Relaxed structures: Al5InN6

In Al5InN6, every In atom was replaced by Ga or Y. Each began in the structure of Al5InN6, and the atoms and the lattice relaxed within its symmetry.

Al5InN6 (P4/mmm), unstable to distortion according to a learned potential, relaxed in r2SCAN (VASP):
{"group": "P4/mmm", "cell": {"a": 2.961, "c": 12.517}, "sites": [["Al", "1a", 0, 0, 0], ["Al", "2g", 0, 0, 0.3147], ["Al", "2h", 0.5, 0.5, 0.1567], ["In", "1d", 0.5, 0.5, 0.5], ["N", "1b", 0, 0, 0.5], ["N", "1c", 0.5, 0.5, 0], ["N", "2g", 0, 0, 0.1571], ["N", "2h", 0.5, 0.5, 0.314]]}

Al5InN6 (P4/mmm), unstable to distortion according to a learned potential, relaxed in LDA (VASP):
{"group": "P4/mmm", "cell": {"a": 2.944, "c": 12.432}, "sites": [["Al", "1a", 0, 0, 0], ["Al", "2g", 0, 0, 0.3166], ["Al", "2h", 0.5, 0.5, 0.1575], ["In", "1d", 0.5, 0.5, 0.5], ["N", "1b", 0, 0, 0.5], ["N", "1c", 0.5, 0.5, 0], ["N", "2g", 0, 0, 0.158], ["N", "2h", 0.5, 0.5, 0.3153]]}

Al5GaN6 (P4/mmm), relaxed in PBEsol (ABINIT):
{"group": "P4/mmm", "cell": {"a": 2.882, "c": 12.243}, "sites": [["Al", "1a", 0, 0, 0], ["Al", "2g", 0, 0, 0.3297], ["Al", "2h", 0.5, 0.5, 0.1641], ["Ga", "1d", 0.5, 0.5, 0.5], ["N", "1b", 0, 0, 0.5], ["N", "1c", 0.5, 0.5, 0], ["N", "2g", 0, 0, 0.1644], ["N", "2h", 0.5, 0.5, 0.3284]]}

Al5GaN6 (P4/mmm), relaxed in LDA (VASP):
{"group": "P4/mmm", "cell": {"a": 2.862, "c": 12.158}, "sites": [["Al", "1a", 0, 0, 0], ["Al", "2g", 0, 0, 0.3299], ["Al", "2h", 0.5, 0.5, 0.1642], ["Ga", "1d", 0.5, 0.5, 0.5], ["N", "1b", 0, 0, 0.5], ["N", "1c", 0.5, 0.5, 0], ["N", "2g", 0, 0, 0.1645], ["N", "2h", 0.5, 0.5, 0.3285]]}

Al5YN6 (P4/mmm), unstable to distortion according to a learned potential, relaxed in r2SCAN (VASP):
{"group": "P4/mmm", "cell": {"a": 3.056, "c": 12.389}, "sites": [["Al", "1a", 0, 0, 0], ["Al", "2g", 0, 0, 0.3123], ["Al", "2h", 0.5, 0.5, 0.1553], ["N", "1b", 0, 0, 0.5], ["N", "1c", 0.5, 0.5, 0], ["N", "2g", 0, 0, 0.156], ["N", "2h", 0.5, 0.5, 0.3106], ["Y", "1d", 0.5, 0.5, 0.5]]}

Al5YN6 (P4/mmm), unstable to distortion according to a learned potential, relaxed in PBEsol (ABINIT):
{"group": "P4/mmm", "cell": {"a": 3.052, "c": 12.398}, "sites": [["Al", "1a", 0, 0, 0], ["Al", "2g", 0, 0, 0.3143], ["Al", "2h", 0.5, 0.5, 0.1561], ["N", "1b", 0, 0, 0.5], ["N", "1c", 0.5, 0.5, 0], ["N", "2g", 0, 0, 0.1569], ["N", "2h", 0.5, 0.5, 0.3121], ["Y", "1d", 0.5, 0.5, 0.5]]}

Al5YN6 (P4/mmm), unstable to distortion according to a learned potential, relaxed in LDA (VASP):
{"group": "P4/mmm", "cell": {"a": 3.034, "c": 12.301}, "sites": [["Al", "1a", 0, 0, 0], ["Al", "2g", 0, 0, 0.3146], ["Al", "2h", 0.5, 0.5, 0.1562], ["N", "1b", 0, 0, 0.5], ["N", "1c", 0.5, 0.5, 0], ["N", "2g", 0, 0, 0.1571], ["N", "2h", 0.5, 0.5, 0.3122], ["Y", "1d", 0.5, 0.5, 0.5]]}

Al5GaN6 (P4/mmm), held on the lattice of Al5InN6, relaxed in r2SCAN (VASP):
{"group": "P4/mmm", "cell": {"a": 2.961, "c": 12.516}, "sites": [["Al", "1a", 0, 0, 0], ["Al", "2g", 0, 0, 0.3283], ["Al", "2h", 0.5, 0.5, 0.1634], ["Ga", "1d", 0.5, 0.5, 0.5], ["N", "1b", 0, 0, 0.5], ["N", "1c", 0.5, 0.5, 0], ["N", "2g", 0, 0, 0.1637], ["N", "2h", 0.5, 0.5, 0.3272]]}

Al5GaN6 (P4/mmm), held on the lattice of Al5InN6, relaxed in PBEsol (ABINIT):
{"group": "P4/mmm", "cell": {"a": 2.964, "c": 12.522}, "sites": [["Al", "1a", 0, 0, 0], ["Al", "2g", 0, 0, 0.3291], ["Al", "2h", 0.5, 0.5, 0.1637], ["Ga", "1d", 0.5, 0.5, 0.5], ["N", "1b", 0, 0, 0.5], ["N", "1c", 0.5, 0.5, 0], ["N", "2g", 0, 0, 0.164], ["N", "2h", 0.5, 0.5, 0.3278]]}

Al5GaN6 (P4/mmm), held on the lattice of Al5InN6, relaxed in LDA (VASP):
{"group": "P4/mmm", "cell": {"a": 2.944, "c": 12.43}, "sites": [["Al", "1a", 0, 0, 0], ["Al", "2g", 0, 0, 0.3293], ["Al", "2h", 0.5, 0.5, 0.1638], ["Ga", "1d", 0.5, 0.5, 0.5], ["N", "1b", 0, 0, 0.5], ["N", "1c", 0.5, 0.5, 0], ["N", "2g", 0, 0, 0.1642], ["N", "2h", 0.5, 0.5, 0.3281]]}
